Relaxed structures: La2Rh3Al

One point defect at a time was put into La2Rh3Al: La-on-Al antisite; Al-on-Rh antisite; Rh-on-La antisite. The perfect cell has 24 atoms. Its lattice was held, and the atoms relaxed.

A neutral La-on-Al antisite in La2Rh3Al (R-3m), 24-atom cell, relaxed in r2SCAN:
{"group": "R-3m", "cell": {"a": 11.63, "c": 11.781}, "sites": [["Al", "9e", 0, 0.5, 0], ["La", "3a", 0, 0, 0], ["La", "6c", 0, 0, 0.3746], ["La", "18h", 0.0093, 0.5046, 0.366], ["Rh", "18g", 0, 0.2494, 0.5], ["Rh", "18h", 0.0854, 0.1709, 0.1746]]}

A neutral La-on-Al antisite in La2Rh3Al (R-3m), 24-atom cell, relaxed in PBEsol:
{"group": "R-3m", "cell": {"a": 11.443, "c": 11.781}, "sites": [["Al", "9e", 0, 0.5, 0], ["La", "3a", 0, 0, 0], ["La", "6c", 0, 0, 0.3761], ["La", "18h", 0.0088, 0.5044, 0.3687], ["Rh", "18g", 0, 0.2496, 0.5], ["Rh", "18h", 0.0852, 0.1704, 0.1737]]}

A neutral Al-on-Rh antisite in La2Rh3Al (R-3m), 24-atom cell, relaxed in r2SCAN:
{"group": "C2/m", "cell": {"a": 10.333, "b": 11.63, "c": 7.779, "beta": 100.21}, "sites": [["Al", "2b", 0, 0.5, 0], ["Al", "4h", 0, 0.251, 0.5], ["Al", "4i", 0.2456, 0, 0.9964], ["La", "4i", 0.1043, 0, 0.3553], ["La", "4i", 0.1304, 0.5, 0.3954], ["La", "8j", 0.1376, 0.2497, 0.1385], ["Rh", "2a", 0, 0, 0], ["Rh", "4f", 0.25, 0.25, 0.5], ["Rh", "8j", 0.1138, 0.3761, 0.7596], ["Rh", "8j", 0.1259, 0.1261, 0.7477]]}

A neutral Al-on-Rh antisite in La2Rh3Al (R-3m), 24-atom cell, relaxed in PBEsol:
{"group": "C2/m", "cell": {"a": 10.263, "b": 11.443, "c": 7.685, "beta": 99.34}, "sites": [["Al", "2b", 0, 0.5, 0], ["Al", "4h", 0, 0.2506, 0.5], ["Al", "4i", 0.2454, 0, 0.9972], ["La", "4i", 0.1079, 0, 0.3592], ["La", "4i", 0.1313, 0.5, 0.3953], ["La", "8j", 0.1348, 0.2488, 0.136], ["Rh", "2a", 0, 0, 0], ["Rh", "4f", 0.25, 0.25, 0.5], ["Rh", "8j", 0.1156, 0.3759, 0.7584], ["Rh", "8j", 0.1261, 0.1259, 0.748]]}

A neutral Rh-on-La antisite in La2Rh3Al (R-3m), 24-atom cell, relaxed in r2SCAN:
{"group": "R3m", "cell": {"a": 11.63, "c": 11.781}, "sites": [["Al", "3a", 0, 0, 0.0023], ["Al", "9b", 0.1696, 0.3392, 0.328], ["La", "3a", 0, 0, 0.4065], ["La", "9b", 0.0055, 0.5027, 0.6358], ["La", "9b", 0.0243, 0.5121, 0.3617], ["Rh", "3a", 0, 0, 0.6305], ["Rh", "9b", 0.0804, 0.1608, 0.1731], ["Rh", "9b", 0.1615, 0.0808, 0.8305], ["Rh", "18c", 0.0014, 0.2519, 0.4955]]}

A neutral Rh-on-La antisite in La2Rh3Al (R-3m), 24-atom cell, relaxed in PBEsol:
{"group": "R3m", "cell": {"a": 11.443, "c": 11.781}, "sites": [["Al", "3a", 0, 0, 0.0022], ["Al", "9b", 0.1703, 0.3406, 0.3284], ["La", "3a", 0, 0, 0.4028], ["La", "9b", 0.0047, 0.5024, 0.6332], ["La", "9b", 0.0218, 0.5109, 0.3642], ["Rh", "3a", 0, 0, 0.6314], ["Rh", "9b", 0.081, 0.1619, 0.1726], ["Rh", "9b", 0.1621, 0.0811, 0.8307], ["Rh", "18c", 0.0017, 0.2505, 0.4961]]}
